Magnetic moments of LaCo6Ni6B6 (R-3m)

The starting structure is that of LaCo12B6 (R-3m), with the Co on one of its sites replaced by Ni.

VASP relaxed the atoms and the lattice in PBE, with PBE PAW potentials (B, Co, Ni_pv, La), a 520 eV cutoff, Gaussian smearing of 0.1 eV and 5×5×5 k-points along the computed cell's own vectors. The spins are collinear and spin–orbit coupling is left out, so no moment has an orbital part. An atom's moment is the part within a sphere round it, so the atoms' moments needn't add up to the cell's. In a test, a search of spin orders like the one below ended with antiparallel spins for three in four known antiferromagnets, and with parallel ones for seven in eight ferromagnets.

Computing times, on virtual CPUs of a shared Intel Xeon server
Method | k-points | Work | Runs | Total CPU time
PBE (VASP) | 5×5×5 | 1 cell of 19 atoms, relaxed | 4 | 4.6 h
A total includes any relaxation, mostly from another method's geometry, and further runs for band edges, spin states, other properties or references, whose cells and meshes can differ.

The PBE formation energy is against the pure elements, each relaxed by the same method, and has no fitted corrections. In a test on known compounds, such values lay typically 0.05 eV per atom from measured enthalpies, and over 0.18 in one case of ten. It doesn't show whether the crystal is stable against other compounds.

The crystal is trigonal (R-3m). Its 19-atom cell in extended XYZ format, in Å:
19
Lattice="4.7433 2.7385 2.4689 -4.7433 2.7385 2.4689 0 -5.4771 2.4689" pbc="T T T"
B -2.083 -1.203 4.643
B 2.083 -1.203 4.643
B 0 2.405 4.643
B 2.083 1.203 2.764
B -2.083 1.203 2.764
B 0 -2.405 2.764
Co 1.734 3.003 3.703
Co -3.467 0 3.703
Co 1.734 -3.003 3.703
Co 3.467 0 3.703
Co -1.734 3.003 3.703
Co -1.734 -3.003 3.703
Ni 1.277 0.738 4.688
Ni -1.277 0.738 4.688
Ni 0 -1.475 4.688
Ni -1.277 -0.738 2.719
Ni 1.277 -0.738 2.719
Ni 0 1.475 2.719
La 0 0 0

Spin moments in μB, in the same order of atoms:
PBE: −0.01 −0.01 −0.01 −0.01 −0.01 −0.01 0.15 0.15 0.15 0.15 0.15 0.15 0.05 0.05 0.05 0.05 0.05 0.05 −0.01

Net spin moment of the 19-atom cell: PBE gives 1.10 μB
Formation energy: PBE gives −0.383 eV/atom
Volume: PBE gives 10.13 Å³ per atom

In PBE the state given has parallel spins, and no gap or one of under 0.1 eV. Its spins started with sizes of 2.5 μB on Co and 1.5 μB on Ni. The crystal was first relaxed from a start with parallel spins, and two other patterns of signs were then tried at that geometry. The first state is the one given. The nearest other had no atom with a moment of 0.1 μB or more, with a net moment of 0.01 μB for this cell, and lay within 1 meV per atom of Co or Ni of it, above or below. So small a difference leaves the true order open. The relaxation kept the symmetry of the atoms and their starting spins. Any distortions of under 0.02 Å were then averaged out.